Relaxed structures from a DFT study of Au on Zn's site in ZnInGaO4 (R3m)

They can include metastable forms and reference structures, such as a clean host or a free molecule. Learned potentials proposed many of the starting structures, and made any amorphous part.

A periodic cell (AuGa9In9O36Zn8, charge +1), relaxed in r2SCAN:
63
Lattice="-4.966 -8.6013 0 4.966 -8.6013 0 -1.6553 -4.7785 8.5883" pbc="T T T"
Zn -0.01 -11.463 0.01
Au 4.632 -8.408 0.163
O 0.148 -15.061 0.514
O 3.185 -9.8 0.514
O 1.683 -6.706 0.533
O -1.67 -12.403 0.563
O 1.654 -12.424 0.564
O -3.161 -9.644 0.615
O -0.026 -9.555 0.563
O -1.608 -6.692 0.576
O 0.024 -3.864 0.576
O -0.136 -17.123 2.204
O -1.648 -14.328 2.457
Ga -1.661 -12.411 2.517
Ga 1.651 -12.421 2.54
O 0.004 -11.469 2.5
Ga -3.269 -9.58 2.485
Ga -0.013 -9.557 2.517
O 1.652 -8.61 2.458
Ga 1.67 -6.697 2.52
O 0.029 -5.75 2.523
Ga 0.02 -15.181 2.554
O 1.69 -14.319 2.561
O -3.335 -11.501 2.604
O 3.315 -11.505 2.56
Ga 3.225 -9.628 2.555
O -1.639 -8.563 2.605
Ga -1.625 -6.668 2.551
Ga -0.003 -3.858 2.551
O -3.413 -9.497 4.391
O -1.64 -18.121 4.454
O -3.303 -15.295 4.471
O -0.023 -15.324 4.452
O -5.03 -12.464 4.524
O -1.646 -12.439 4.467
O 1.64 -12.415 4.502
O 0.017 -9.558 4.467
O -1.653 -6.614 4.524
In 1.614 -14.331 5.537
In -3.327 -11.462 5.459
In 3.287 -11.434 5.537
In -1.668 -8.589 5.46
In -0.026 -17.187 5.59
In -1.684 -14.33 5.553
In -0.019 -11.457 5.553
In 1.637 -8.578 5.553
In -0.004 -5.732 5.606
O -1.673 -16.235 6.624
O -3.332 -13.35 6.598
O -0.029 -13.386 6.603
O -4.954 -10.506 6.566
O -1.702 -10.485 6.561
O 1.647 -10.483 6.603
O -3.311 -7.658 6.566
O -0.034 -7.641 6.599
O -1.791 -4.7 6.743
Zn -4.796 -10.452 8.507
Zn -1.615 -10.537 8.54
Zn -3.278 -7.823 8.508
Zn -3.33 -19.057 8.566
Zn -3.312 -13.364 8.558
Zn -0.061 -13.392 8.566
Zn -0.015 -7.654 8.559

A periodic cell (AuGa9In9O36Zn8, charge +3, atomic moments summing to 1.8 μB), relaxed in r2SCAN:
63
Lattice="-4.966 -8.6013 0 4.966 -8.6013 0 -1.6553 -4.7785 8.5883" pbc="T T T"
Zn -0.002 -11.468 -0.001
Au -0.098 -17.142 0.158
O 0.076 -15.136 0.506
O 3.219 -9.702 0.509
O -3.222 -9.61 0.543
O 1.677 -6.702 0.524
O -1.667 -12.396 0.554
O 1.645 -12.42 0.57
O -0.029 -9.562 0.553
O -1.641 -6.697 0.56
O 0.012 -3.835 0.561
O -0.032 -17.182 2.208
O -1.639 -14.328 2.427
O 1.657 -8.618 2.426
O 1.669 -14.329 2.499
Ga -1.65 -12.412 2.54
O -3.321 -11.471 2.511
O 0.008 -11.473 2.507
O 3.311 -11.485 2.5
Ga -0.008 -9.567 2.539
O -1.659 -8.592 2.508
Ga 1.667 -6.696 2.51
O 0.015 -5.744 2.482
Ga 0.012 -15.202 2.584
Ga 1.65 -12.422 2.558
Ga -3.258 -9.588 2.588
Ga 3.24 -9.611 2.584
Ga -1.641 -6.68 2.552
Ga -0.001 -3.842 2.552
O -3.287 -15.305 4.446
O -1.617 -18.12 4.459
O -0.013 -15.345 4.458
O -5.006 -12.447 4.506
O -1.658 -12.439 4.473
O 1.681 -12.439 4.513
O -3.375 -9.519 4.463
O 0.011 -9.546 4.472
O -1.657 -6.643 4.507
In 1.624 -14.351 5.545
In -3.314 -11.473 5.532
In -0.008 -11.464 5.549
In 3.308 -11.434 5.545
In -1.654 -8.594 5.534
In 0.029 -5.751 5.544
In -0.012 -17.194 5.627
In -1.67 -14.338 5.556
In 1.65 -8.586 5.557
O -1.669 -16.238 6.626
O -3.33 -13.375 6.608
O -0.006 -13.392 6.602
O -4.964 -10.52 6.606
O -1.677 -10.499 6.595
O 1.663 -10.5 6.601
O -3.304 -7.642 6.608
O -0.013 -7.629 6.61
O -1.696 -4.756 6.762
Zn -4.844 -10.445 8.54
Zn -3.308 -7.786 8.543
Zn -0.076 -13.371 8.553
Zn -3.262 -13.344 8.553
Zn -1.638 -10.526 8.56
Zn 1.608 -10.449 8.552
Zn -0.009 -7.708 8.554

A periodic cell (AuGa9In9O36Zn8, charge -1), relaxed in r2SCAN:
63
Lattice="-4.966 -8.6013 0 4.966 -8.6013 0 -1.6553 -4.7785 8.5883" pbc="T T T"
Zn 0.003 -11.484 0.009
O 0.011 -9.553 0.531
O 1.64 -6.701 0.548
O -0.002 -3.847 0.545
O -1.695 -12.386 0.56
O 1.693 -12.411 0.564
O -3.241 -9.629 0.58
O 3.207 -9.628 0.609
O -1.656 -6.685 0.56
O 0.03 -14.866 0.736
O -0.006 -17.151 2.524
O -1.708 -14.325 2.541
Ga -1.673 -12.425 2.517
Ga 1.679 -12.424 2.523
O 0.006 -11.491 2.483
O 3.333 -11.493 2.548
Ga -3.332 -9.554 2.464
Ga 0 -9.57 2.498
Ga 3.325 -9.559 2.49
O -1.644 -8.617 2.479
Ga -1.646 -6.718 2.514
Ga 1.65 -6.703 2.518
O 0.007 -5.746 2.525
Ga -0.006 -3.837 2.522
Ga -0.019 -15.254 2.586
O -3.333 -11.493 2.583
O 1.643 -8.597 2.563
O 1.69 -14.332 2.661
O -3.308 -9.562 4.434
O -1.623 -6.79 4.434
O -1.648 -18.195 4.466
O -3.278 -15.313 4.483
O -0.064 -15.301 4.496
O -4.987 -12.467 4.499
O -1.637 -12.445 4.478
O 1.658 -12.403 4.494
O -0.017 -9.6 4.454
In 1.627 -14.399 5.419
In -0.01 -17.225 5.507
In -3.313 -11.486 5.476
In -0.003 -11.485 5.545
In -1.66 -8.637 5.532
In 1.66 -8.63 5.491
In 0.035 -5.813 5.487
In -1.667 -14.342 5.607
In 3.309 -11.498 5.573
O -1.674 -5.122 6.446
O -1.661 -16.28 6.621
O -3.322 -13.383 6.601
O 0.014 -13.399 6.587
O -4.921 -10.491 6.565
O -1.675 -10.542 6.596
O 1.616 -10.477 6.591
O -3.333 -7.69 6.569
O 0.015 -7.715 6.578
Au -1.67 -21.259 8.117
Zn -4.874 -10.447 8.516
Zn -3.278 -7.601 8.535
Zn -0.04 -7.612 8.533
Zn -3.349 -13.402 8.58
Zn 0.045 -13.399 8.554
Zn -1.66 -10.524 8.558
Zn 1.577 -10.443 8.556

A periodic cell (AuGa9In9O36Zn8, atomic moments summing to 0.9 μB), relaxed in r2SCAN:
63
Lattice="-4.966 -8.6013 0 4.966 -8.6013 0 -1.6553 -4.7785 8.5883" pbc="T T T"
Zn -0.005 -11.467 0.017
Au 4.912 -8.565 0.035
O 1.657 -6.691 0.546
O 0.012 -14.982 0.612
O -1.668 -12.424 0.567
O 1.665 -12.43 0.558
O -3.073 -9.697 0.614
O 3.05 -9.723 0.614
O -0.007 -9.547 0.567
O -1.649 -6.689 0.568
O 0.002 -3.831 0.568
O -0.009 -17.196 2.273
Ga 0 -15.233 2.521
Ga -1.658 -12.424 2.519
Ga 1.658 -12.425 2.516
O 0.003 -11.469 2.489
Ga -3.267 -9.582 2.515
Ga -0.001 -9.554 2.518
Ga 3.261 -9.586 2.521
Ga -1.641 -6.682 2.541
Ga 1.652 -6.687 2.531
O 0.009 -5.74 2.502
Ga 0.001 -3.84 2.542
O -1.683 -14.33 2.567
O 1.686 -14.33 2.579
O -3.322 -11.497 2.587
O 3.322 -11.498 2.581
O -1.637 -8.577 2.586
O 1.638 -8.579 2.567
O -1.614 -18.123 4.448
O -0.009 -15.345 4.449
O -3.361 -9.528 4.445
O -3.318 -15.286 4.494
O -4.971 -12.452 4.496
O -1.636 -12.418 4.477
O 1.636 -12.413 4.477
O 0.003 -9.578 4.476
O -1.634 -6.672 4.495
In -1.66 -14.337 5.522
In 1.642 -14.343 5.493
In -3.312 -11.468 5.497
In 3.31 -11.452 5.493
In -1.657 -8.6 5.498
In 1.654 -8.596 5.521
In -0.007 -17.198 5.602
In -0.006 -11.465 5.553
In 0.011 -5.741 5.573
O -1.666 -16.24 6.623
O -3.301 -13.362 6.596
O -0.003 -13.394 6.583
O -4.963 -10.521 6.585
O -1.68 -10.498 6.595
O 1.665 -10.501 6.582
O -0.009 -7.662 6.596
O -3.302 -7.643 6.586
O -1.68 -4.764 6.555
Zn -3.279 -13.357 8.55
Zn -0.044 -13.366 8.544
Zn -4.912 -10.493 8.542
Zn 1.619 -10.481 8.543
Zn -3.3 -7.703 8.544
Zn -0.005 -7.687 8.549
Zn -1.656 -10.515 8.567

A periodic cell (AuGa9In9O36Zn8, charge +2, atomic moments summing to 0.9 μB), relaxed in r2SCAN:
63
Lattice="-4.966 -8.6013 0 4.966 -8.6013 0 -1.6553 -4.7785 8.5883" pbc="T T T"
Zn -0.007 -11.464 0.013
Au 4.747 -8.47 0.164
O 0.13 -15.088 0.51
O 3.204 -9.769 0.511
O 1.685 -6.706 0.532
O -1.685 -12.379 0.558
O 1.645 -12.417 0.573
O -3.251 -9.591 0.563
O -0.053 -9.552 0.558
O -1.624 -6.689 0.573
O 0.015 -3.85 0.573
O -0.102 -17.144 2.21
O -1.649 -14.316 2.431
O 1.642 -8.614 2.432
O 1.677 -14.318 2.548
Ga -1.666 -12.401 2.532
O -3.337 -11.461 2.544
O -0.002 -11.466 2.494
Ga -3.296 -9.564 2.549
Ga -0.024 -9.557 2.533
O -1.675 -8.581 2.544
Ga 1.665 -6.694 2.515
O 0.02 -5.745 2.511
Ga 0.01 -15.175 2.571
Ga 1.646 -12.418 2.555
O 3.307 -11.496 2.55
Ga 3.215 -9.623 2.573
Ga -1.638 -6.669 2.55
Ga -0.009 -3.847 2.551
O -3.407 -9.501 4.433
O -1.64 -18.111 4.458
O -3.296 -15.299 4.457
O -0.033 -15.33 4.455
O -5.019 -12.448 4.515
O -1.665 -12.43 4.47
O 1.647 -12.419 4.515
O 0.001 -9.544 4.47
O -1.662 -6.63 4.514
In 1.606 -14.339 5.538
In -3.331 -11.459 5.504
In 3.29 -11.424 5.541
In -1.673 -8.586 5.504
In -0.032 -17.183 5.616
In -1.683 -14.33 5.56
In -0.02 -11.456 5.563
In 1.636 -8.578 5.561
In 0.006 -5.737 5.559
O -1.682 -16.23 6.632
O -3.345 -13.362 6.604
O -0.027 -13.387 6.611
O -4.967 -10.506 6.587
O -1.695 -10.487 6.579
O 1.648 -10.484 6.611
O -3.316 -7.645 6.588
O -0.031 -7.623 6.605
O -1.76 -4.72 6.753
Zn -4.812 -10.439 8.524
Zn -3.296 -7.814 8.525
Zn -3.339 -19.046 8.57
Zn -0.071 -13.388 8.571
Zn -3.292 -13.339 8.551
Zn -1.62 -10.534 8.554
Zn -0.026 -7.681 8.552

A periodic cell (AuGa9In9O36Zn8, charge +1), relaxed in r2SCAN:
63
Lattice="-4.966 -8.6013 0 4.966 -8.6013 0 -1.6553 -4.7785 8.5883" pbc="T T T"
Au -0.03 -17.178 0.14
O 1.657 -6.692 0.538
O 0.012 -15.04 0.559
O -1.655 -12.412 0.57
O 1.649 -12.421 0.565
O -3.114 -9.675 0.576
O 3.102 -9.695 0.561
O -0.01 -9.564 0.569
O -1.646 -6.69 0.57
O 0.004 -3.836 0.571
O -0.012 -17.192 2.181
Ga -0.002 -15.197 2.527
O -1.676 -14.326 2.526
O 1.677 -14.326 2.543
Ga -1.654 -12.419 2.524
Ga 1.656 -12.424 2.535
O 0.01 -11.473 2.525
O 3.314 -11.494 2.544
Ga -3.243 -9.597 2.527
Ga -0.003 -9.56 2.523
Ga 3.23 -9.603 2.525
O 1.638 -8.588 2.526
Ga -1.642 -6.675 2.548
Ga 1.65 -6.686 2.52
O 0.007 -5.739 2.512
Ga -0.006 -3.843 2.549
O -3.325 -11.494 2.567
O -1.642 -8.576 2.563
O -1.602 -18.122 4.432
O -0.004 -15.355 4.433
O -3.373 -9.52 4.433
O -3.311 -15.29 4.474
O -5.001 -12.453 4.514
O -1.646 -12.424 4.472
O 1.677 -12.437 4.507
O 0.002 -9.564 4.471
O -1.649 -6.644 4.513
In -1.664 -14.339 5.519
In 1.635 -14.348 5.537
In -3.314 -11.469 5.507
In -0.004 -11.465 5.539
In 3.311 -11.443 5.536
In -1.656 -8.596 5.508
In 1.654 -8.591 5.516
In -0.008 -17.197 5.606
In 0.022 -5.747 5.579
O -1.667 -16.24 6.609
O -3.305 -13.366 6.597
O -0.01 -13.395 6.58
O -4.96 -10.517 6.594
O -1.679 -10.498 6.584
O 1.663 -10.494 6.579
O -0.008 -7.657 6.597
O -3.304 -7.648 6.595
O -1.669 -4.77 6.726
Zn -0.069 -13.364 8.54
Zn -3.255 -13.349 8.547
Zn 1.603 -10.46 8.539
Zn -0.001 -7.714 8.546
Zn -1.659 -16.246 8.583
Zn -4.891 -10.473 8.552
Zn -1.656 -10.516 8.556
Zn -3.307 -7.731 8.554

A periodic cell (AuGa9In9O36Zn8, charge +1), relaxed in r2SCAN:
63
Lattice="-4.966 -8.6013 0 4.966 -8.6013 0 -1.6553 -4.7785 8.5883" pbc="T T T"
Zn -1.671 -14.28 0
Zn 0.011 -11.44 0.016
Zn -3.266 -5.689 0.013
Zn 0.003 -5.664 0.002
Zn -1.66 -2.888 0.003
Au 0.005 -0.178 0.168
O 0.013 -15.064 0.612
O -1.638 -12.388 0.603
O 1.659 -12.397 0.591
O -3.042 -9.577 0.581
O 3.069 -9.586 0.571
O 0.01 -9.537 0.605
O -1.629 -6.641 0.6
O 1.652 -6.644 0.572
O 0.015 -3.764 0.593
O 0.013 -17.26 2.21
Ga 0.013 -15.205 2.52
O 3.32 -11.449 2.532
O 0.021 -5.688 2.541
O -1.663 -14.304 2.578
O 1.692 -14.302 2.584
Ga -1.633 -12.397 2.555
Ga 1.67 -12.402 2.563
O -3.3 -11.449 2.567
O 0.029 -11.446 2.558
Ga -3.203 -9.563 2.574
Ga 3.232 -9.569 2.578
Ga 0.017 -9.534 2.565
O 1.649 -8.553 2.574
O -1.613 -8.545 2.6
Ga -1.623 -6.641 2.572
Ga 1.657 -6.65 2.551
Ga 0.009 -3.792 2.57
O 0.011 -15.365 4.432
O -1.596 -18.118 4.48
O -3.307 -15.275 4.504
O -4.994 -12.414 4.536
O -1.638 -12.39 4.499
O 1.706 -12.415 4.539
O -3.347 -9.501 4.476
O 0.018 -9.543 4.513
O -1.626 -6.634 4.532
In -1.649 -14.328 5.507
In 1.647 -14.345 5.531
In -3.303 -11.441 5.542
In 0.006 -17.187 5.641
In 0.012 -11.44 5.563
In 3.326 -11.441 5.606
In -1.64 -8.57 5.551
In 1.67 -8.575 5.556
In 0.041 -5.728 5.59
O -1.648 -16.214 6.631
O -0.001 -13.38 6.579
O -3.279 -13.342 6.603
O -4.95 -10.504 6.638
O -1.663 -10.476 6.619
O 1.676 -10.485 6.622
O -3.299 -7.622 6.629
O 0.014 -7.632 6.634
O -1.653 -4.837 6.754
Zn -3.184 -13.275 8.544
Zn -0.099 -13.29 8.534
Zn -4.934 -16.265 8.584

A periodic cell (AuGa9In9O36Zn8, atomic moments summing to 0.9 μB), relaxed in r2SCAN:
63
Lattice="-4.966 -8.6013 0 4.966 -8.6013 0 -1.6553 -4.7785 8.5883" pbc="T T T"
Zn -0.035 -11.457 0.023
Au 4.705 -8.461 0.034
O 1.647 -6.694 0.54
O 0.048 -14.972 0.6
O -1.7 -12.418 0.56
O 1.643 -12.427 0.556
O 3.047 -9.772 0.603
O -3.151 -9.659 0.603
O -0.036 -9.534 0.56
O -1.66 -6.683 0.564
O -0.015 -3.834 0.563
O -0.079 -17.166 2.293
Ga -0.015 -15.216 2.531
O -1.696 -14.325 2.534
Ga -1.684 -12.415 2.514
Ga 1.634 -12.421 2.513
O -0.022 -11.464 2.462
Ga -3.314 -9.561 2.487
Ga -0.031 -9.55 2.514
Ga 3.229 -9.594 2.533
O 1.617 -8.583 2.539
Ga -1.655 -6.676 2.536
Ga 1.637 -6.687 2.527
O -0.003 -5.739 2.49
Ga -0.017 -3.84 2.535
O 1.671 -14.323 2.6
O -3.347 -11.486 2.585
O 3.3 -11.501 2.6
O -1.665 -8.571 2.58
O -3.393 -9.514 4.426
O -1.653 -18.116 4.454
O -3.335 -15.284 4.488
O -0.041 -15.326 4.454
O -4.995 -12.456 4.492
O -1.655 -12.416 4.47
O 1.595 -12.395 4.468
O -0.015 -9.572 4.47
O -1.646 -6.66 4.493
In -1.687 -14.329 5.535
In 1.612 -14.328 5.474
In -3.336 -11.462 5.476
In 3.279 -11.444 5.476
In -1.68 -8.592 5.479
In 1.63 -8.587 5.533
In -0.038 -17.188 5.586
In -0.029 -11.459 5.561
In -0.012 -5.73 5.588
O -1.729 -4.743 6.542
O -1.688 -16.233 6.628
O -0.029 -13.388 6.586
O -3.325 -13.349 6.596
O -4.983 -10.513 6.567
O -1.708 -10.488 6.585
O 1.641 -10.493 6.586
O -0.037 -7.655 6.595
O -3.324 -7.638 6.568
Zn -0.059 -13.375 8.546
Zn -4.89 -10.474 8.515
Zn 1.616 -10.477 8.547
Zn -3.315 -7.744 8.515
Zn -3.328 -13.361 8.554
Zn -1.661 -10.52 8.562
Zn -0.03 -7.654 8.553

A periodic cell (AuGa9In9O36Zn8, charge -1), relaxed in r2SCAN:
63
Lattice="-4.966 -8.6013 0 4.966 -8.6013 0 -1.6553 -4.7785 8.5883" pbc="T T T"
Zn 0.011 -11.436 0.007
Zn 0.017 -5.704 0.001
O -1.64 -12.458 0.545
O 1.707 -12.415 0.518
O 0.068 -9.497 0.548
O 1.682 -6.667 0.526
O 0.021 -15.129 0.585
O 3.217 -9.6 0.583
O -1.649 -6.654 0.555
O 0.005 -3.786 0.556
O -2.943 -9.73 0.711
O 0.002 -11.429 2.396
O 0.022 -5.707 2.449
O 0.086 -17.212 2.459
Ga 0.023 -15.299 2.454
Ga -1.639 -12.418 2.503
Ga 1.665 -12.389 2.463
Ga 0.038 -9.516 2.506
Ga 3.364 -9.513 2.451
Ga 1.67 -6.658 2.511
Ga -1.629 -6.648 2.533
Ga 0.012 -3.807 2.532
O -1.653 -14.326 2.569
O 1.691 -14.31 2.58
O -3.305 -11.487 2.588
O 3.341 -11.451 2.586
Ga -3.246 -9.554 2.583
O -1.6 -8.536 2.591
O 1.683 -8.548 2.565
O -1.606 -18.072 4.425
O -0.014 -15.317 4.428
O 1.582 -12.342 4.389
O -3.344 -15.232 4.481
O -4.955 -12.442 4.495
O -1.615 -12.371 4.451
O 0.012 -9.561 4.456
O -3.288 -9.531 4.496
O -1.603 -6.628 4.496
In 1.601 -14.299 5.393
In 3.289 -11.38 5.389
In -1.645 -14.311 5.471
In -3.291 -11.449 5.515
In -1.631 -8.564 5.513
In 1.678 -8.557 5.473
In 0.01 -17.169 5.572
In 0.004 -11.438 5.564
In -0.002 -5.693 5.629
O 2.992 -13.155 6.445
O 1.661 -10.438 6.547
O -1.652 -16.206 6.609
O -0.025 -13.366 6.552
O -3.222 -13.33 6.582
O -4.968 -10.491 6.556
O -1.655 -10.469 6.616
O 0.035 -7.69 6.583
O -3.297 -7.593 6.556
Au -6.01 -13.693 8.102
Zn 0.079 -13.354 8.509
Zn -3.189 -13.309 8.54
Zn -4.967 -10.516 8.523
Zn 1.703 -10.54 8.504
Zn 0.033 -7.727 8.54
Zn -3.275 -7.586 8.519

A periodic cell (AuGa25In25O100Zn24, charge +1), relaxed in r2SCAN:
175
Lattice="-8.2766 -4.7785 8.5883 0 9.557 8.5883 -8.2766 4.7785 -8.5883" pbc="T T T"
O -8.43 4.867 -6.389
Ga -6.559 3.787 -6.099
Ga -10.02 3.738 -6.029
Ga -8.247 6.809 -6.029
O -6.707 3.872 -4.191
O -9.901 3.836 -4.133
O -8.273 6.657 -4.133
In -13.244 1.912 -3.054
In -6.636 1.91 -3.08
In -4.972 4.792 -3.08
In -8.278 10.514 -3.053
In -9.932 1.899 -3.034
In -3.322 1.918 -3.031
In -11.583 4.782 -3.033
In -8.283 4.782 -2.98
In -9.933 7.64 -3.033
In -6.61 7.651 -3.034
O -11.575 2.874 -1.986
O -8.272 2.863 -1.983
O -5.005 2.89 -2.011
O -9.935 5.736 -1.968
O -6.616 5.732 -1.983
O -8.277 8.587 -1.986
Zn -14.721 2.974 -0.069
Zn -9.936 11.262 -0.069
Zn -13.217 0.003 -0.004
Zn -9.923 0 -0.001
Zn -11.543 2.874 -0.009
Zn -8.255 2.86 -0.006
Zn -4.964 2.866 -0.031
Zn -9.924 5.729 0.008
Zn -6.604 5.719 -0.006
Zn -13.217 5.764 -0.006
Zn -11.6 8.564 -0.006
Zn -8.26 8.559 -0.009
Zn -4.962 8.594 -0.001
Zn -6.611 11.444 -0.004
Au -0.319 0.185 0.16
O -3.293 1.901 0.538
O -13.198 1.916 0.564
O -9.909 1.912 0.558
O -6.603 1.904 0.554
O -11.585 4.781 0.559
O -8.267 4.773 0.55
O -4.951 4.767 0.555
O -9.933 7.642 0.559
O -6.61 7.626 0.559
O -8.258 10.471 0.564
Ga -11.571 -0.952 2.531
Ga -8.277 -0.952 2.529
Ga -4.986 -0.969 2.524
O -9.922 0.008 2.52
O -6.623 0.002 2.518
O -3.32 -0.017 2.456
Ga -13.214 1.927 2.534
Ga -9.917 1.915 2.532
Ga -6.61 1.911 2.525
Ga -3.301 1.906 2.517
O -14.858 2.906 2.54
O -11.564 2.877 2.513
O -8.262 2.866 2.508
O -4.949 2.857 2.501
O -1.645 2.884 2.456
Ga -14.88 4.816 2.536
Ga -11.577 4.782 2.536
Ga -8.268 4.774 2.529
Ga -4.96 4.77 2.525
Ga -1.654 4.803 2.524
O -13.223 5.746 2.527
O -9.921 5.728 2.506
O -6.613 5.722 2.508
O -3.313 5.736 2.518
Ga -13.247 7.648 2.545
Ga -9.93 7.635 2.536
Ga -6.617 7.631 2.532
Ga -3.314 7.645 2.529
O -11.588 8.579 2.527
O -8.274 8.576 2.514
O -4.969 8.589 2.52
Ga -11.61 10.479 2.536
Ga -8.276 10.48 2.534
Ga -4.961 10.497 2.531
O -9.946 11.414 2.54
O -13.21 0.027 2.569
O -6.629 11.427 2.568
O -11.582 -0.958 4.486
O -8.28 -0.935 4.482
O -4.948 -0.949 4.468
O -13.238 1.934 4.485
O -9.927 1.925 4.484
O -6.611 1.921 4.475
O -3.289 1.899 4.459
O -14.899 4.793 4.488
O -11.586 4.785 4.488
O -8.278 4.779 4.482
O -4.969 4.765 4.475
O -1.652 4.76 4.468
O -9.937 7.641 4.488
O -6.631 7.635 4.484
O -3.33 7.639 4.482
O -13.257 7.654 4.5
O -11.6 10.506 4.488
O -8.294 10.497 4.485
O -4.962 10.509 4.486
In -6.614 0.017 5.533
In -4.959 2.863 5.548
In -3.322 5.72 5.533
In -8.294 -2.824 5.551
In -9.938 0.022 5.554
In -11.585 2.877 5.565
In -8.273 2.873 5.555
In -13.242 5.741 5.564
In -9.934 5.735 5.561
In -6.625 5.728 5.555
In -14.903 8.604 5.604
In -11.593 8.597 5.564
In -8.284 8.595 5.565
In -4.988 8.595 5.554
In -1.701 8.595 5.551
O -9.945 -1.891 6.619
O -6.601 -1.891 6.581
O -11.598 0.96 6.608
O -8.267 0.961 6.613
O -4.956 0.958 6.611
O -13.246 3.832 6.621
O -9.929 3.826 6.622
O -6.615 3.819 6.617
O -3.308 3.813 6.611
O -14.919 6.696 6.622
O -11.593 6.693 6.628
O -8.278 6.686 6.622
O -4.966 6.679 6.613
O -1.663 6.662 6.581
O -13.258 9.572 6.622
O -9.942 9.555 6.621
O -6.63 9.564 6.608
O -3.335 9.558 6.619
Zn -9.951 -1.846 8.574
Zn -11.592 0.97 8.573
Zn -8.262 0.987 8.579
Zn -9.933 3.832 8.588
Zn -6.63 3.828 8.583
Zn -11.594 6.694 8.599
Zn -8.285 6.686 8.588
Zn -4.986 6.662 8.579
Zn -3.377 9.541 8.574
Zn -6.635 9.554 8.573
O -8.124 -2.639 9.101
O -9.921 0.043 9.149
O -1.776 8.355 9.101
O -4.997 8.57 9.149
O -6.601 0.053 9.158
O -11.581 2.87 9.153
O -8.281 2.884 9.164
O -4.982 2.876 9.161
O -13.234 5.715 9.16
O -9.936 5.737 9.162
O -6.638 5.73 9.164
O -3.346 5.69 9.158
O -14.739 8.51 9.208
O -11.566 8.604 9.16
O -8.276 8.595 9.153
O -8.27 0.981 11.131
Ga -8.28 2.887 11.132
O -9.938 3.826 11.123
O -6.623 3.824 11.12
Ga -9.936 5.737 11.126
Ga -6.64 5.727 11.132
O -11.589 6.691 11.114
O -8.282 6.694 11.123
O -4.984 6.672 11.131
O -8.282 2.919 13.111
O -9.932 5.734 13.089
O -6.669 5.713 13.111
O -8.409 4.855 15.326
